Relaxed structures: Hf6TaC7

The amount of B in Hf6TaC7 was varied, by putting it in place of one C atom (site 3 of 4) in cells of 28 and 14 atoms. In each cell the atoms and the lattice relaxed.

B substituting for C (site 3 of 4) in Hf6TaC7 (C2/m), 7.14% B, relaxed in PBE (VASP):
28
Lattice="-5.4307 1.6367 -0.0018 -0.0003 6.5461 0.0009 0.9836 3.2716 -9.7732" pbc="T T T"
C -3.011 4.908 -9.102
C -3.014 8.182 -9.103
Hf -1.486 6.547 -8.391
Hf -1.49 9.815 -8.381
C 0.002 4.913 -7.74
C 0.005 8.176 -7.74
Hf -3.946 4.905 -7.024
Hf -3.961 8.183 -6.985
C -2.477 3.267 -6.307
C -2.469 6.549 -6.302
Hf -1.013 4.928 -5.602
Hf -1.006 8.162 -5.609
B 0.492 3.272 -4.886
C 0.492 6.545 -4.886
Hf -3.435 3.253 -4.173
Hf -3.441 6.566 -4.165
C -1.97 4.914 -3.468
C -1.979 8.178 -3.472
Hf -0.501 3.276 -2.751
Hf -0.487 6.544 -2.789
C -4.45 3.269 -2.034
C -4.453 6.551 -2.034
Hf -2.961 1.635 -1.383
Hf -2.958 4.912 -1.392
C -1.436 3.274 -0.673
C -1.433 6.546 -0.67
Ta 0 1.637 0
Ta 0 4.91 0.001

B substituting for C (site 3 of 4) in Hf6TaC7 (C2/m), 14.3% B, relaxed in PBE (VASP):
14
Lattice="0 -3.2707 0 -5.4517 1.6353 -0.0079 0.9769 0 -9.8155" pbc="T T T"
C -3.036 -1.635 -9.148
Hf -1.497 0 -8.431
C -0.006 -1.635 -7.79
Hf -3.975 -1.635 -7.065
C -2.484 0 -6.347
Hf -1.05 -1.635 -5.656
B 0.488 0 -4.908
Hf -3.425 0 -4.167
C -1.99 -1.635 -3.476
Hf -0.499 0 -2.758
C -4.469 0 -2.033
Hf -2.978 -1.635 -1.392
C -1.439 0 -0.675
Ta 0 -1.635 0
